Relaxed structures: Mg3Zn5O8

A uniaxial stress strained Mg3Zn5O8 along [001]. Positive strain is tensile. Indices refer to the conventional cell of the ordered crystal (Pm). On the hexagonal axes of the simpler crystal in which Mg and Zn aren't told apart, [001] is of the type <10-11>. The atoms and the rest of the lattice relaxed, so that the only stress is the imposed one.

Mg3Zn5O8 (Pm), relaxed in r2SCAN (VASP):
{"group": "Pm", "cell": {"a": 7.64, "b": 3.256, "c": 7.642, "beta": 94.83}, "sites": [["Mg", "1a", 0.8326, 0, 0.1621], ["Mg", "1a", 0.9136, 0, 0.5824], ["Mg", "1b", 0.5799, 0.5, 0.4148], ["O", "1a", 0.02, 0, 0.3565], ["O", "1a", 0.1046, 0, 0.7728], ["O", "1a", 0.5261, 0, 0.8586], ["O", "1a", 0.6116, 0, 0.2774], ["O", "1b", 0.2763, 0.5, 0.1095], ["O", "1b", 0.3573, 0.5, 0.525], ["O", "1b", 0.7734, 0.5, 0.6031], ["O", "1b", 0.8582, 0.5, 0.0248], ["Zn", "1a", 0.3317, 0, 0.668], ["Zn", "1a", 0.4194, 0, 0.0852], ["Zn", "1b", 0.0842, 0.5, 0.9167], ["Zn", "1b", 0.1634, 0.5, 0.3342], ["Zn", "1b", 0.6689, 0.5, 0.83]]}

Mg3Zn5O8 (Pm), -1% uniaxial strain along [001], relaxed in r2SCAN (VASP):
{"group": "Pm", "cell": {"a": 7.564, "b": 3.267, "c": 7.668, "beta": 94.73}, "sites": [["Mg", "1a", 0.8329, 0, 0.1617], ["Mg", "1a", 0.9133, 0, 0.582], ["Mg", "1b", 0.5797, 0.5, 0.4141], ["O", "1a", 0.02, 0, 0.3566], ["O", "1a", 0.1037, 0, 0.7736], ["O", "1a", 0.5265, 0, 0.8585], ["O", "1a", 0.6111, 0, 0.2783], ["O", "1b", 0.2768, 0.5, 0.1098], ["O", "1b", 0.3563, 0.5, 0.5258], ["O", "1b", 0.7733, 0.5, 0.6029], ["O", "1b", 0.8579, 0.5, 0.0259], ["Zn", "1a", 0.332, 0, 0.6674], ["Zn", "1a", 0.4199, 0, 0.0847], ["Zn", "1b", 0.0852, 0.5, 0.9162], ["Zn", "1b", 0.163, 0.5, 0.3339], ["Zn", "1b", 0.6696, 0.5, 0.8298]]}

Mg3Zn5O8 (Pm), -1% uniaxial strain along [001], relaxed in PBEsol (VASP):
{"group": "Pm", "cell": {"a": 7.564, "b": 3.273, "c": 7.666, "beta": 94.66}, "sites": [["Mg", "1a", 0.8331, 0, 0.1601], ["Mg", "1a", 0.9139, 0, 0.5828], ["Mg", "1b", 0.5787, 0.5, 0.4138], ["O", "1a", 0.0205, 0, 0.356], ["O", "1a", 0.1048, 0, 0.775], ["O", "1a", 0.5266, 0, 0.8587], ["O", "1a", 0.6109, 0, 0.2778], ["O", "1b", 0.2772, 0.5, 0.1104], ["O", "1b", 0.3549, 0.5, 0.5268], ["O", "1b", 0.7731, 0.5, 0.6027], ["O", "1b", 0.8579, 0.5, 0.0239], ["Zn", "1a", 0.3323, 0, 0.6679], ["Zn", "1a", 0.4196, 0, 0.0854], ["Zn", "1b", 0.086, 0.5, 0.9165], ["Zn", "1b", 0.1626, 0.5, 0.3344], ["Zn", "1b", 0.669, 0.5, 0.8289]]}

Mg3Zn5O8 (Pm), +1% uniaxial strain along [001], relaxed in r2SCAN (VASP):
{"group": "Pm", "cell": {"a": 7.614, "b": 3.244, "c": 7.717, "beta": 94.89}, "sites": [["Mg", "1a", 0.1625, 0, 0.8324], ["Mg", "1a", 0.5828, 0, 0.9138], ["Mg", "1b", 0.4155, 0.5, 0.58], ["O", "1a", 0.2766, 0, 0.6122], ["O", "1a", 0.3565, 0, 0.0199], ["O", "1a", 0.7719, 0, 0.1053], ["O", "1a", 0.8585, 0, 0.5254], ["O", "1b", 0.0237, 0.5, 0.8586], ["O", "1b", 0.1094, 0.5, 0.276], ["O", "1b", 0.5241, 0.5, 0.3581], ["O", "1b", 0.6032, 0.5, 0.7734], ["Zn", "1a", 0.0859, 0, 0.4192], ["Zn", "1a", 0.6685, 0, 0.331], ["Zn", "1b", 0.3346, 0.5, 0.1638], ["Zn", "1b", 0.83, 0.5, 0.6683], ["Zn", "1b", 0.9175, 0.5, 0.0839]]}

Mg3Zn5O8 (Pm), +1% uniaxial strain along [001], relaxed in PBEsol (VASP):
{"group": "Pm", "cell": {"a": 7.612, "b": 3.25, "c": 7.716, "beta": 94.79}, "sites": [["Mg", "1a", 0.1611, 0, 0.8325], ["Mg", "1a", 0.5836, 0, 0.9141], ["Mg", "1b", 0.4152, 0.5, 0.5786], ["O", "1a", 0.276, 0, 0.6118], ["O", "1a", 0.3559, 0, 0.0201], ["O", "1a", 0.7734, 0, 0.106], ["O", "1a", 0.8582, 0, 0.5259], ["O", "1b", 0.0219, 0.5, 0.8588], ["O", "1b", 0.1102, 0.5, 0.2767], ["O", "1b", 0.5251, 0.5, 0.3563], ["O", "1b", 0.6027, 0.5, 0.7728], ["Zn", "1a", 0.0858, 0, 0.4196], ["Zn", "1a", 0.6692, 0, 0.3311], ["Zn", "1b", 0.3352, 0.5, 0.163], ["Zn", "1b", 0.8294, 0.5, 0.6686], ["Zn", "1b", 0.9183, 0.5, 0.0852]]}

Mg3Zn5O8 (Pm), +2% uniaxial strain along [001], relaxed in r2SCAN (VASP):
{"group": "Pm", "cell": {"a": 7.584, "b": 3.234, "c": 7.793, "beta": 94.91}, "sites": [["Mg", "1a", 0.1627, 0, 0.8321], ["Mg", "1a", 0.5833, 0, 0.9138], ["Mg", "1b", 0.4161, 0.5, 0.5798], ["O", "1a", 0.2757, 0, 0.6126], ["O", "1a", 0.3563, 0, 0.0195], ["O", "1a", 0.7713, 0, 0.1057], ["O", "1a", 0.8581, 0, 0.5253], ["O", "1b", 0.0225, 0.5, 0.8591], ["O", "1b", 0.1095, 0.5, 0.276], ["O", "1b", 0.5233, 0.5, 0.3585], ["O", "1b", 0.6029, 0.5, 0.7732], ["Zn", "1a", 0.0862, 0, 0.4194], ["Zn", "1a", 0.6693, 0, 0.3303], ["Zn", "1b", 0.3352, 0.5, 0.1635], ["Zn", "1b", 0.8302, 0.5, 0.6683], ["Zn", "1b", 0.9185, 0.5, 0.0842]]}

Mg3Zn5O8 (Pm), +2% uniaxial strain along [001], relaxed in PBEsol (VASP):
{"group": "Pm", "cell": {"a": 7.584, "b": 3.24, "c": 7.793, "beta": 94.82}, "sites": [["Mg", "1a", 0.1616, 0, 0.8322], ["Mg", "1a", 0.5841, 0, 0.9142], ["Mg", "1b", 0.4158, 0.5, 0.5786], ["O", "1a", 0.2751, 0, 0.6121], ["O", "1a", 0.3558, 0, 0.0199], ["O", "1a", 0.7727, 0, 0.1065], ["O", "1a", 0.8579, 0, 0.5257], ["O", "1b", 0.0209, 0.5, 0.8592], ["O", "1b", 0.11, 0.5, 0.2765], ["O", "1b", 0.5243, 0.5, 0.3568], ["O", "1b", 0.6026, 0.5, 0.7728], ["Zn", "1a", 0.0861, 0, 0.4197], ["Zn", "1a", 0.6699, 0, 0.3306], ["Zn", "1b", 0.3356, 0.5, 0.1632], ["Zn", "1b", 0.8297, 0.5, 0.6684], ["Zn", "1b", 0.9192, 0.5, 0.0848]]}

Mg3Zn5O8 (Pm), +2% uniaxial strain along [001], other dimensions held, relaxed in r2SCAN (VASP):
{"group": "Pm", "cell": {"a": 7.643, "b": 3.256, "c": 7.793, "beta": 94.91}, "sites": [["Mg", "1a", 0.1627, 0, 0.8323], ["Mg", "1a", 0.5832, 0, 0.914], ["Mg", "1b", 0.4158, 0.5, 0.5799], ["O", "1a", 0.2759, 0, 0.612], ["O", "1a", 0.3564, 0, 0.0198], ["O", "1a", 0.7718, 0, 0.1057], ["O", "1a", 0.8583, 0, 0.5254], ["O", "1b", 0.0232, 0.5, 0.8588], ["O", "1b", 0.1093, 0.5, 0.2758], ["O", "1b", 0.5238, 0.5, 0.3581], ["O", "1b", 0.6034, 0.5, 0.7732], ["Zn", "1a", 0.0855, 0, 0.4191], ["Zn", "1a", 0.669, 0, 0.331], ["Zn", "1b", 0.3348, 0.5, 0.1639], ["Zn", "1b", 0.8304, 0.5, 0.6684], ["Zn", "1b", 0.9179, 0.5, 0.0838]]}

Mg3Zn5O8 (Pm), +2% uniaxial strain along [001], other dimensions held, relaxed in PBEsol (VASP):
{"group": "Pm", "cell": {"a": 7.64, "b": 3.262, "c": 7.793, "beta": 94.84}, "sites": [["Mg", "1a", 0.1613, 0, 0.8324], ["Mg", "1a", 0.584, 0, 0.9142], ["Mg", "1b", 0.4155, 0.5, 0.5786], ["O", "1a", 0.2754, 0, 0.6117], ["O", "1a", 0.3559, 0, 0.0201], ["O", "1a", 0.7733, 0, 0.1065], ["O", "1a", 0.858, 0, 0.5258], ["O", "1b", 0.0213, 0.5, 0.859], ["O", "1b", 0.1101, 0.5, 0.2766], ["O", "1b", 0.5248, 0.5, 0.3565], ["O", "1b", 0.6029, 0.5, 0.7728], ["Zn", "1a", 0.0857, 0, 0.4195], ["Zn", "1a", 0.6695, 0, 0.3309], ["Zn", "1b", 0.3353, 0.5, 0.1633], ["Zn", "1b", 0.8296, 0.5, 0.6685], ["Zn", "1b", 0.9187, 0.5, 0.085]]}
